Monoclinic Au2Cu4Sn3 from first principles

This crystal was derived from Au2Ag4Sn3 (P-1) by replacing Ag by Cu.

The geometry is from PBEsol (VASP, 500 eV cutoff) under symmetry constraints. Values from the machine-learned potential PET-OMAD-S follow a separate relaxation.

Computing times, on virtual CPUs of a shared AMD EPYC server
Method | k-points | One run
PBEsol (VASP) | 8×8×4 | 3.6 min on 6 CPUs
r2SCAN (VASP) | 8×8×4 | 6.2 min on 12 CPUs
OFR2 (VASP) | 8×8×4 | 3.9 min on 12 CPUs
PET-OMAD-S | n/a | under 1 s on 1 CPU
One run is the wall time to compute the 9-atom cell from scratch, at fixed geometry with those k-points, plus any analysis of its bands, orbitals and charges, which differs between methods.

The cell's proportions changed by 33% as it relaxed. The density of states is a broadened average over interpolated bands, and can be 20% or more from the value at the Fermi level itself.

{"space_group": "C2/m (No. 12)", "abc_angstrom": [8.691, 4.213, 9.073], "angles": [90, 108.76, 90], "sites": [["Cu", "4i", 0.1176, 0, 0.7736], ["Cu", "4i", 0.3294, 0, 0.0424], ["Sn", "2a", 0, 0, 0], ["Sn", "4i", 0.3189, 0, 0.3807], ["Au", "4i", 0.6001, 0, 0.2823]]}

Property | Method and value
Formation energy (eV/atom) | PBEsol gives −0.042, PET-OMAD-S gives −0.045
Volume per atom (Å³) | PBEsol gives 17.48, PET-OMAD-S gives 17.40
Bulk modulus (GPa) | PET-OMAD-S gives 93
Density of states at E_F (states/eV per atom) | PBEsol gives 0.30

It has no band gap in PBEsol.

At 0 K, PET-OMAD-S finds a vibration that is very soft or unstable.